Relaxed structures: NbW3

Biaxial strain was applied to NbW3 in the (001) plane. Positive strain is tensile. Indices refer to the conventional cell of the ordered crystal (Cmmm). On the cubic axes of the simpler crystal in which Nb and W aren't told apart, (001) is of the type {110}. The atoms and the rest of the lattice relaxed, so that the only stress is the imposed one.

NbW3 (Cmmm), -3% biaxial strain in the (001) plane, relaxed in PBEsol (GPAW):
{"group": "Cmmm", "cell": {"a": 3.079, "b": 4.354, "c": 9.254}, "sites": [["Nb", "2a", 0, 0, 0], ["W", "2d", 0, 0, 0.5], ["W", "4l", 0, 0.5, 0.2551]]}

NbW3 (Cmmm), -1.5% biaxial strain in the (001) plane, relaxed in PBEsol (GPAW):
{"group": "Cmmm", "cell": {"a": 3.126, "b": 4.422, "c": 9.136}, "sites": [["Nb", "2a", 0, 0, 0], ["W", "2d", 0, 0, 0.5], ["W", "4l", 0, 0.5, 0.2552]]}

NbW3 (Cmmm), +1.5% biaxial strain in the (001) plane, relaxed in PBEsol (GPAW):
{"group": "Cmmm", "cell": {"a": 3.222, "b": 4.556, "c": 8.898}, "sites": [["Nb", "2a", 0, 0, 0], ["W", "2d", 0, 0, 0.5], ["W", "4l", 0, 0.5, 0.2553]]}

NbW3 (Cmmm), +3% biaxial strain in the (001) plane, relaxed in PBEsol (GPAW):
{"group": "Cmmm", "cell": {"a": 3.269, "b": 4.624, "c": 8.78}, "sites": [["Nb", "2a", 0, 0, 0], ["W", "2d", 0, 0, 0.5], ["W", "4l", 0, 0.5, 0.2553]]}

NbW3 (Cmmm), +3% biaxial strain in the (001) plane, other dimensions held, relaxed in PBEsol (GPAW):
{"group": "Cmmm", "cell": {"a": 3.269, "b": 4.624, "c": 9.015}, "sites": [["Nb", "2a", 0, 0, 0], ["W", "2d", 0, 0, 0.5], ["W", "4l", 0, 0.5, 0.2561]]}
